Relaxed structures: Li2SrNb2O7

Biaxial strain was applied to Li2SrNb2O7 in the (001) plane. Positive strain is tensile. The atoms and the rest of the lattice relaxed, so that the only stress is the imposed one.

Li2SrNb2O7 (I4/mmm), unstable to distortion according to a learned potential, relaxed in PBEsol (Quantum ESPRESSO):
{"group": "I4/mmm", "cell": {"a": 3.949, "c": 17.997}, "sites": [["Li", "4d", 0, 0.5, 0.25], ["Nb", "4e", 0, 0, 0.3844], ["O", "2b", 0, 0, 0.5], ["O", "4e", 0, 0, 0.2804], ["O", "8g", 0, 0.5, 0.105], ["Sr", "2a", 0, 0, 0]]}

Li2SrNb2O7 (I4/mmm), -1% biaxial strain in the (001) plane, relaxed in PBEsol (Quantum ESPRESSO):
{"group": "I4/mmm", "cell": {"a": 3.909, "c": 18.25}, "sites": [["Li", "4d", 0, 0.5, 0.25], ["Nb", "4e", 0, 0, 0.3849], ["O", "2b", 0, 0, 0.5], ["O", "4e", 0, 0, 0.2821], ["O", "8g", 0, 0.5, 0.1038], ["Sr", "2a", 0, 0, 0]]}

Li2SrNb2O7 (I4/mmm), +1% biaxial strain in the (001) plane, relaxed in PBEsol (Quantum ESPRESSO):
{"group": "I4/mmm", "cell": {"a": 3.988, "c": 17.752}, "sites": [["Li", "4d", 0, 0.5, 0.25], ["Nb", "4e", 0, 0, 0.3837], ["O", "2b", 0, 0, 0.5], ["O", "4e", 0, 0, 0.2787], ["O", "8g", 0, 0.5, 0.1062], ["Sr", "2a", 0, 0, 0]]}

Li2SrNb2O7 (I4/mmm), +2% biaxial strain in the (001) plane, relaxed in PBEsol (Quantum ESPRESSO):
{"group": "I4/mmm", "cell": {"a": 4.028, "c": 17.527}, "sites": [["Li", "4d", 0, 0.5, 0.25], ["Nb", "4e", 0, 0, 0.3831], ["O", "2b", 0, 0, 0.5], ["O", "4e", 0, 0, 0.277], ["O", "8g", 0, 0.5, 0.1073], ["Sr", "2a", 0, 0, 0]]}

Li2SrNb2O7 (I4/mmm), +2% biaxial strain in the (001) plane, other dimensions held, relaxed in PBEsol (Quantum ESPRESSO):
{"group": "I4/mmm", "cell": {"a": 4.028, "c": 17.996}, "sites": [["Li", "4d", 0, 0.5, 0.25], ["Nb", "4e", 0, 0, 0.3854], ["O", "2b", 0, 0, 0.5], ["O", "4e", 0, 0, 0.2815], ["O", "8g", 0, 0.5, 0.1049], ["Sr", "2a", 0, 0, 0]]}
